Relaxed structures: C7H6N2O8

In C7H6N2O8, every O atom was replaced by S, Se or Te. Each began in the structure of C7H6N2O8, and the atoms and the lattice relaxed within its symmetry.

C7H6N2O8 (C2), relaxed in r2SCAN+D3(BJ):
{"group": "C2", "cell": {"a": 15.988, "b": 5.734, "c": 12.277, "beta": 128.12}, "sites": [["C", "4c", 0.0242, 0.8679, 0.7455], ["C", "4c", 0.0385, 0.737, 0.8506], ["C", "4c", 0.0713, 0.8056, 0.6854], ["C", "4c", 0.0986, 0.5357, 0.8929], ["C", "4c", 0.1299, 0.6032, 0.7257], ["C", "4c", 0.1453, 0.461, 0.8315], ["C", "4c", 0.1734, 0.5251, 0.6552], ["H", "4c", 0.0034, 0.7904, 0.8986], ["H", "4c", 0.0618, 0.915, 0.6069], ["H", "4c", 0.1695, 0.4134, 0.351], ["H", "4c", 0.179, 0.5991, 0.5031], ["H", "4c", 0.2274, 0.2624, 0.8126], ["H", "4c", 0.2326, 0.6486, 0.3841], ["N", "4c", 0.0407, 0.0754, 0.304], ["N", "4c", 0.1175, 0.4075, 0.0085], ["O", "4c", 0.0466, 0.1938, 0.3919], ["O", "4c", 0.0867, 0.1257, 0.2556], ["O", "4c", 0.117, 0.5195, 0.0935], ["O", "4c", 0.134, 0.1977, 0.0163], ["O", "4c", 0.1521, 0.66, 0.5568], ["O", "4c", 0.203, 0.2714, 0.8718], ["O", "4c", 0.2117, 0.532, 0.4212], ["O", "4c", 0.2244, 0.3399, 0.6898]]}

C7H6N2O8 (C2), relaxed in rVV10:
{"group": "C2", "cell": {"a": 16.0, "b": 5.771, "c": 12.331, "beta": 128.18}, "sites": [["C", "4c", 0.0241, 0.8686, 0.746], ["C", "4c", 0.0379, 0.7378, 0.851], ["C", "4c", 0.0714, 0.8056, 0.6858], ["C", "4c", 0.0984, 0.5363, 0.8936], ["C", "4c", 0.1302, 0.6029, 0.7262], ["C", "4c", 0.1455, 0.4616, 0.8325], ["C", "4c", 0.1734, 0.5242, 0.655], ["H", "4c", 0.0023, 0.7915, 0.8986], ["H", "4c", 0.0618, 0.9147, 0.6071], ["H", "4c", 0.1692, 0.4112, 0.3487], ["H", "4c", 0.1782, 0.5974, 0.501], ["H", "4c", 0.2292, 0.2601, 0.8154], ["H", "4c", 0.2324, 0.6493, 0.3819], ["N", "4c", 0.0408, 0.0771, 0.3038], ["N", "4c", 0.1172, 0.4078, 0.0096], ["O", "4c", 0.0461, 0.197, 0.3921], ["O", "4c", 0.0878, 0.129, 0.2552], ["O", "4c", 0.1174, 0.5211, 0.0961], ["O", "4c", 0.1333, 0.1958, 0.0174], ["O", "4c", 0.1508, 0.6585, 0.555], ["O", "4c", 0.2038, 0.2706, 0.874], ["O", "4c", 0.2119, 0.5308, 0.4195], ["O", "4c", 0.2254, 0.3388, 0.6903]]}

C7H6N2S8 (C2), relaxed in rVV10:
{"group": "C2", "cell": {"a": 19.77, "b": 6.559, "c": 14.019, "beta": 134.01}, "sites": [["C", "4c", 0.0191, 0.8253, 0.7289], ["C", "4c", 0.024, 0.6984, 0.8141], ["C", "4c", 0.0664, 0.7639, 0.6924], ["C", "4c", 0.0794, 0.5245, 0.8701], ["C", "4c", 0.1218, 0.5857, 0.744], ["C", "4c", 0.1294, 0.4601, 0.8358], ["C", "4c", 0.1772, 0.554, 0.7101], ["H", "4c", 0.0136, 0.7415, 0.1587], ["H", "4c", 0.0606, 0.8602, 0.6237], ["H", "4c", 0.1404, 0.4813, 0.4104], ["H", "4c", 0.1746, 0.7303, 0.3702], ["H", "4c", 0.2221, 0.2323, 0.8438], ["H", "4c", 0.2396, 0.6905, 0.6315], ["N", "4c", 0.029, 0.0136, 0.3134], ["N", "4c", 0.0912, 0.4205, 0.9716], ["S", "4c", 0.0505, 0.1651, 0.4287], ["S", "4c", 0.0588, 0.1062, 0.2258], ["S", "4c", 0.0682, 0.1571, 0.9605], ["S", "4c", 0.0739, 0.5578, 0.0585], ["S", "4c", 0.2028, 0.2488, 0.9221], ["S", "4c", 0.2057, 0.7825, 0.6786], ["S", "4c", 0.2146, 0.3316, 0.7015], ["S", "4c", 0.2176, 0.556, 0.4404]]}
